Relaxed structures: Cu2InSn

Films of Cu2InSn with (100) faces were cut to different thicknesses. Each has the bulk's composition, and bare surfaces. Indices refer to the conventional cell of the ordered crystal (Pmmn). On the hexagonal axes of the simpler crystal in which In and Sn aren't told apart, (100) is of the type {11-20}. The in-plane lattice was held at the bulk's, and all atoms relaxed.

The (100) surface of Cu2InSn (Pmmn), 4.1 Å film, relaxed in r2SCAN:
8
Lattice="5.0316 0 0 0 7.1342 0 0 0 15.048" pbc="T T F"
In 3.774 4.11 6.407
Sn 1.258 6.57 6.401
Cu 2.519 1.734 6.634
Cu 5.029 1.734 6.634
Cu 0.003 5.4 8.414
Cu 2.513 5.4 8.414
Sn 3.774 0.565 8.647
In 1.258 3.024 8.641

The (100) surface of Cu2InSn (Pmmn), 4.1 Å film, relaxed in PBEsol:
8
Lattice="4.9963 0 0 0 7.0939 0 0 0 15.048" pbc="T T F"
In 3.747 4.098 6.432
Sn 1.249 6.516 6.419
Cu 2.501 1.725 6.6
Cu 4.994 1.725 6.6
Cu 0.003 5.369 8.448
Cu 2.496 5.369 8.448
Sn 3.747 0.578 8.629
In 1.249 2.995 8.616

The (100) surface of Cu2InSn (Pmmn), 6.1 Å film, relaxed in r2SCAN:
12
Lattice="5.0316 0 0 0 7.1342 0 0 0 17.096" pbc="T T F"
Cu 0.009 1.758 6.596
Cu 2.507 1.758 6.596
In 3.774 4.056 6.606
Sn 1.258 6.563 6.581
Sn 3.774 0.549 8.548
In 1.258 3.079 8.548
Cu 2.529 5.396 8.548
Cu 5.019 5.396 8.548
Cu 0.009 1.758 10.5
Cu 2.507 1.758 10.5
In 3.774 4.056 10.49
Sn 1.258 6.563 10.515

The (100) surface of Cu2InSn (Pmmn), 6.1 Å film, relaxed in PBEsol:
12
Lattice="4.9963 0 0 0 7.0939 0 0 0 17.096" pbc="T T F"
Cu 0.006 1.748 6.583
Cu 2.492 1.748 6.583
In 3.747 4.043 6.611
Sn 1.249 6.521 6.575
Sn 3.747 0.558 8.548
In 1.249 3.042 8.548
Cu 2.507 5.364 8.548
Cu 4.987 5.364 8.548
Cu 0.006 1.748 10.513
Cu 2.492 1.748 10.513
In 3.747 4.043 10.485
Sn 1.249 6.521 10.521

The (100) surface of Cu2InSn (Pmmn), 8.2 Å film, relaxed in r2SCAN:
16
Lattice="5.0316 0 0 0 7.1342 0 0 0 19.1441" pbc="T T F"
Sn 1.258 6.662 6.43
Cu 0.019 1.893 6.512
Cu 2.497 1.893 6.512
In 3.774 4.253 6.535
Sn 3.774 0.632 8.402
In 1.258 3.048 8.647
Cu 0.023 5.478 8.556
Cu 2.493 5.478 8.556
In 3.774 4.086 10.497
Cu 2.539 1.656 10.589
Cu 5.009 1.656 10.589
Sn 1.258 6.502 10.742
In 1.258 2.881 12.609
Cu 2.535 5.241 12.632
Cu 5.012 5.241 12.632
Sn 3.774 0.472 12.714

The (100) surface of Cu2InSn (Pmmn), 8.2 Å film, relaxed in PBEsol:
16
Lattice="4.9963 0 0 0 7.0939 0 0 0 19.1441" pbc="T T F"
Cu 0.016 1.844 6.505
Cu 2.482 1.844 6.505
Sn 1.249 6.586 6.453
In 3.747 4.191 6.557
Sn 3.747 0.626 8.431
In 1.249 3.014 8.618
Cu 0.017 5.426 8.563
Cu 2.481 5.426 8.563
In 3.747 4.08 10.526
Cu 2.515 1.668 10.581
Cu 4.979 1.668 10.581
Sn 1.249 6.468 10.713
In 1.249 2.902 12.587
Cu 2.514 5.249 12.64
Cu 4.98 5.249 12.64
Sn 3.747 0.508 12.691
